Relaxed structures: Sr2Ir4CuSb3

In Sr2Ir4CuSb3, a fraction x of the Sr atoms was replaced by Ba. Every composition used one cell of 20 atoms with 4 of these sites, and the atoms and the lattice relaxed.

BaSr3Ir8Cu2Sb6 (Fmm2), relaxed in PBEsol (VASP):
{"group": "Fmm2", "cell": {"a": 8.676, "b": 8.699, "c": 21.991}, "sites": [["Ba", "4a", 0, 0, 0.618], ["Cu", "8d", 0.2469, 0, 0.9992], ["Ir", "4a", 0, 0, 0.438], ["Ir", "4a", 0, 0, 0.9333], ["Ir", "8b", 0.25, 0.25, 0.0639], ["Ir", "8c", 0, 0.2465, 0.2508], ["Ir", "8d", 0.2463, 0, 0.2508], ["Sb", "4a", 0, 0, 0.3206], ["Sb", "4a", 0, 0, 0.8163], ["Sb", "8b", 0.25, 0.25, 0.1828], ["Sb", "8c", 0, 0.2455, 0.9991], ["Sr", "4a", 0, 0, 0.1194], ["Sr", "8b", 0.25, 0.25, 0.3807]]}

BaSrIr4CuSb3 (I212121), relaxed in PBEsol (VASP):
{"group": "I2_12_12_1", "cell": {"a": 6.163, "b": 6.179, "c": 22.009}, "sites": [["Ba", "4c", 0, 0.25, 0.6318], ["Cu", "4a", 0.2432, 0, 0.25], ["Ir", "4b", 0.25, 0.0081, 0], ["Ir", "4b", 0.25, 0.4924, 0], ["Ir", "4c", 0, 0.25, 0.3164], ["Ir", "4c", 0, 0.25, 0.8113], ["Sb", "4a", 0.2402, 0.5, 0.25], ["Sb", "4c", 0, 0.25, 0.4348], ["Sb", "4c", 0, 0.25, 0.9302], ["Sr", "4c", 0, 0.25, 0.1303]]}

Ba3SrIr8Cu2Sb6 (Fmm2), relaxed in PBEsol (VASP):
{"group": "Fmm2", "cell": {"a": 8.752, "b": 8.792, "c": 22.025}, "sites": [["Ba", "4a", 0, 0, 0.8815], ["Ba", "8b", 0.25, 0.25, 0.1184], ["Cu", "8c", 0, 0.2463, 0.4991], ["Ir", "4a", 0, 0, 0.0603], ["Ir", "4a", 0, 0, 0.5661], ["Ir", "8b", 0.25, 0.25, 0.4363], ["Ir", "8c", 0, 0.2454, 0.2508], ["Ir", "8d", 0.2456, 0, 0.2509], ["Sb", "4a", 0, 0, 0.1811], ["Sb", "4a", 0, 0, 0.6863], ["Sb", "8b", 0.25, 0.25, 0.3179], ["Sb", "8d", 0.2446, 0, 0.4989], ["Sr", "4a", 0, 0, 0.38]]}

Ba2Ir4CuSb3 (P-4m2), relaxed in r2SCAN (VASP):
{"group": "P-4m2", "cell": {"a": 4.461, "c": 11.039}, "sites": [["Ba", "2g", 0, 0.5, 0.738], ["Cu", "1c", 0.5, 0.5, 0.5], ["Ir", "1a", 0, 0, 0], ["Ir", "1b", 0.5, 0.5, 0], ["Ir", "2g", 0, 0.5, 0.3749], ["Sb", "1d", 0, 0, 0.5], ["Sb", "2g", 0, 0.5, 0.1326]]}

Ba2Ir4CuSb3 (P-4m2), relaxed in PBEsol (VASP):
{"group": "P-4m2", "cell": {"a": 4.409, "c": 11.016}, "sites": [["Ba", "2g", 0, 0.5, 0.7375], ["Cu", "1c", 0.5, 0.5, 0.5], ["Ir", "1a", 0, 0, 0], ["Ir", "1b", 0.5, 0.5, 0], ["Ir", "2g", 0, 0.5, 0.3738], ["Sb", "1d", 0, 0, 0.5], ["Sb", "2g", 0, 0.5, 0.1335]]}
